Relaxed structures: Rh

Hydrostatic pressure was applied to Rh. The atoms and the lattice relaxed at each pressure.

Rh (R-3m), relaxed in r2SCAN (VASP):
{"group": "R-3m", "cell": {"a": 2.694, "c": 19.77}, "sites": [["Rh", "3a", 0, 0, 0], ["Rh", "6c", 0, 0, 0.2228]]}

Rh (R-3m), relaxed in PBEsol (VASP):
{"group": "R-3m", "cell": {"a": 2.676, "c": 19.636}, "sites": [["Rh", "3a", 0, 0, 0], ["Rh", "6c", 0, 0, 0.2227]]}

Rh (R-3m), at 1.5 GPa, relaxed in r2SCAN (VASP):
{"group": "R-3m", "cell": {"a": 2.689, "c": 19.734}, "sites": [["Rh", "3a", 0, 0, 0], ["Rh", "6c", 0, 0, 0.2228]]}

Rh (R-3m), at 1.5 GPa, relaxed in PBEsol (VASP):
{"group": "R-3m", "cell": {"a": 2.671, "c": 19.604}, "sites": [["Rh", "3a", 0, 0, 0], ["Rh", "6c", 0, 0, 0.2227]]}

Rh (R-3m), at 3 GPa, relaxed in r2SCAN (VASP):
{"group": "R-3m", "cell": {"a": 2.684, "c": 19.7}, "sites": [["Rh", "3a", 0, 0, 0], ["Rh", "6c", 0, 0, 0.2228]]}

Rh (R-3m), at 3 GPa, relaxed in PBEsol (VASP):
{"group": "R-3m", "cell": {"a": 2.667, "c": 19.572}, "sites": [["Rh", "3a", 0, 0, 0], ["Rh", "6c", 0, 0, 0.2227]]}

Rh (R-3m), at 4.5 GPa, relaxed in r2SCAN (VASP):
{"group": "R-3m", "cell": {"a": 2.68, "c": 19.668}, "sites": [["Rh", "3a", 0, 0, 0], ["Rh", "6c", 0, 0, 0.2228]]}

Rh (R-3m), at 4.5 GPa, relaxed in PBEsol (VASP):
{"group": "R-3m", "cell": {"a": 2.662, "c": 19.541}, "sites": [["Rh", "3a", 0, 0, 0], ["Rh", "6c", 0, 0, 0.2227]]}

Rh (R-3m), at 6 GPa, relaxed in r2SCAN (VASP):
{"group": "R-3m", "cell": {"a": 2.675, "c": 19.637}, "sites": [["Rh", "3a", 0, 0, 0], ["Rh", "6c", 0, 0, 0.2228]]}

Rh (R-3m), at 6 GPa, relaxed in PBEsol (VASP):
{"group": "R-3m", "cell": {"a": 2.658, "c": 19.511}, "sites": [["Rh", "3a", 0, 0, 0], ["Rh", "6c", 0, 0, 0.2227]]}
